PbSnBr6 (P312)

The starting structure is that of BiI3 (P-31m), with I replaced by Br and Bi replaced by equal parts of Pb and Sn in one ordered arrangement.

VASP relaxed the cell in r2SCAN+D3(BJ), with PBE PAW potentials (Br, Sn_d, Pb_d), a 500 eV cutoff, Gaussian smearing of 0.02 eV. That geometry also served for G0W0@PBE (VASP). A copy was also relaxed with rev-vdW-DF2 (VASP).

Computing times, on virtual CPUs of a shared Intel Xeon server
Method | k-points | One run
r2SCAN+D3(BJ) (VASP) | 4×4×4 | not given
r2SCAN+D3(BJ) (GPAW) | 4×4×4 | 2.6 min on 4 CPUs
rev-vdW-DF2 (VASP) | 4×4×4 | not given
MS2 (GPAW) | 4×4×4 | 4.3 min on 2 CPUs
HSE06 (VASP) | 2×2×2 | not given
G0W0@PBE (VASP) | 2×2×2 | not given
One run is the wall time to compute the 8-atom cell from scratch, at fixed geometry with those k-points, plus any analysis of its bands, orbitals and charges, which differs between methods.

The G0W0@PBE gap is rough, as its k-mesh is coarse. Spin-orbit coupling is left out of the properties listed below, though the crystal holds Pb. The formation energy's elemental references include the Br2 molecule.

The crystal is trigonal (P312). Its primitive cell in POSCAR format:
PbSnBr6
1.0
7.1701 0 0
-3.5851 6.2095 0
0 0 6.4595
Br Sn Pb
6 1 1
Direct
0.6559 0.6242 0.7592
0.3758 0.0317 0.7592
0.3758 0.3441 0.2408
0.9683 0.3441 0.7592
0.9683 0.6242 0.2408
0.6559 0.0317 0.2408
0.6667 0.3333 0
0 0 0

Property | r2SCAN+D3(BJ) | G0W0@PBE | rev-vdW-DF2
Band gap (eV) | 1.76 | 3.21 | 1.15
Formation energy (eV/atom) | −1.055 | n/a | −0.969
Volume per atom (Å³) | 35.95 | n/a | 35.64
Bulk modulus (GPa) | n/a | n/a | 9

In r2SCAN+D3(BJ) the gap is indirect; the valence edge is mainly Br p and Pb s; the conduction edge is mainly Br p and Sn s. LDA in the program GPAW disagrees on the volume per atom, giving 32.95 Å³.

At 0 K, r2SCAN+D3(BJ) finds a vibration that is very soft or unstable.